Relaxed structures: V2Fe3Ni4

In V2Fe3Ni4, every V atom was replaced by Cr, Nb, Mo or Ta. Each began in the structure of V2Fe3Ni4, and the atoms and the lattice relaxed within its symmetry.

Ta2Fe3Ni4 (C2/m), held on the lattice of V2Fe3Ni4, spin-polarized, relaxed in PBEsol (VASP):
{"group": "C2/m", "cell": {"a": 8.051, "b": 3.491, "c": 7.471, "beta": 110.65}, "sites": [["Fe", "2a", 0, 0, 0], ["Fe", "4i", 0.1533, 0.5, 0.5507], ["Ni", "4i", 0.0018, 0, 0.339], ["Ni", "4i", 0.166, 0.5, 0.8897], ["Ta", "4i", 0.169, 0.5, 0.2245]]}
